Relaxed structures: In3GaO6

In In3GaO6, every Ga atom was replaced by Al or Sc. Each began in the structure of In3GaO6, and the atoms and the lattice relaxed within its symmetry.

In3ScO6 (R3), held on the lattice of In3GaO6, relaxed in PBEsol (VASP):
{"group": "R3", "cell": {"a": 5.393, "c": 14.229}, "sites": [["In", "3a", 0, 0, 0.1412], ["In", "3a", 0, 0, 0.3571], ["In", "3a", 0, 0, 0.6403], ["O", "9b", 0.0385, 0.6792, 0.9167], ["O", "9b", 0.0439, 0.3728, 0.4185], ["Sc", "3a", 0, 0, 0.8557]]}
